Relaxed structures: PtNiSi

In PtNiSi, every Pt atom was replaced by Co, Ge, Pd or Ir. Each began in the structure of PtNiSi, and the atoms and the lattice relaxed within its symmetry.

GeNiSi (F-43m), relaxed in PBE (VASP):
{"group": "F-43m", "cell": {"a": 5.609}, "sites": [["Ge", "4d", 0.25, 0.25, 0.75], ["Ni", "4a", 0, 0, 0], ["Si", "4c", 0.25, 0.25, 0.25]]}
